Relaxed structures: AuMnSn

In AuMnSn, every Sn atom was replaced by Si or Sb. Each began in the structure of AuMnSn, and the atoms and the lattice relaxed within its symmetry.

AuMnSi (F-43m), spin-polarized, relaxed in r2SCAN (VASP):
{"group": "F-43m", "cell": {"a": 5.987}, "sites": [["Au", "4d", 0.25, 0.25, 0.75], ["Mn", "4b", 0, 0, 0.5], ["Si", "4a", 0, 0, 0]]}
